Relaxed structures: TiVSi4

Biaxial strain was applied to TiVSi4 in the (001) plane. Positive strain is tensile. Indices refer to the conventional cell of the ordered crystal (Amm2). The atoms and the rest of the lattice relaxed, so that the only stress is the imposed one.

TiVSi4 (Amm2), +1.2% biaxial strain in the (001) plane, relaxed in PBEsol (VASP):
{"group": "Amm2", "cell": {"a": 3.595, "b": 3.496, "c": 12.892}, "sites": [["Si", "2a", 0, 0, 0.252], ["Si", "2a", 0, 0, 0.5593], ["Si", "2b", 0.5, 0, 0.4357], ["Si", "2b", 0.5, 0, 0.7538], ["Ti", "2b", 0.5, 0, 0.1022], ["V", "2a", 0, 0, 0.897]]}

TiVSi4 (Amm2), +2.4% biaxial strain in the (001) plane, relaxed in PBEsol (VASP):
{"group": "Amm2", "cell": {"a": 3.637, "b": 3.537, "c": 12.791}, "sites": [["Si", "2a", 0, 0, 0.2524], ["Si", "2a", 0, 0, 0.5593], ["Si", "2b", 0.5, 0, 0.4352], ["Si", "2b", 0.5, 0, 0.754], ["Ti", "2b", 0.5, 0, 0.1015], ["V", "2a", 0, 0, 0.8976]]}

TiVSi4 (Amm2), +3.6% biaxial strain in the (001) plane, relaxed in PBEsol (VASP):
{"group": "Amm2", "cell": {"a": 3.68, "b": 3.579, "c": 12.701}, "sites": [["Si", "2a", 0, 0, 0.2528], ["Si", "2a", 0, 0, 0.5593], ["Si", "2b", 0.5, 0, 0.4348], ["Si", "2b", 0.5, 0, 0.7542], ["Ti", "2b", 0.5, 0, 0.101], ["V", "2a", 0, 0, 0.8981]]}

TiVSi4 (Amm2), +3.6% biaxial strain in the (001) plane, other dimensions held, relaxed in PBEsol (VASP):
{"group": "Amm2", "cell": {"a": 3.68, "b": 3.579, "c": 13.014}, "sites": [["Si", "2a", 0, 0, 0.2527], ["Si", "2a", 0, 0, 0.558], ["Si", "2b", 0.5, 0, 0.4359], ["Si", "2b", 0.5, 0, 0.7542], ["Ti", "2b", 0.5, 0, 0.1025], ["V", "2a", 0, 0, 0.8968]]}
